Relaxed structures: MgMnPCl

In MgMnPCl, every Mn atom was replaced by Cr or Cu. Each began in the structure of MgMnPCl, and the atoms and the lattice relaxed within its symmetry.

MgCuPCl (R3m), held on the lattice of MgMnPCl, relaxed in PBE+D3(BJ) (VASP):
{"group": "R3m", "cell": {"a": 3.726, "c": 18.765}, "sites": [["Cl", "3a", 0, 0, 0.268], ["Cu", "3a", 0, 0, 0.461], ["Mg", "3a", 0, 0, 0.0066], ["P", "3a", 0, 0, 0.7643]]}
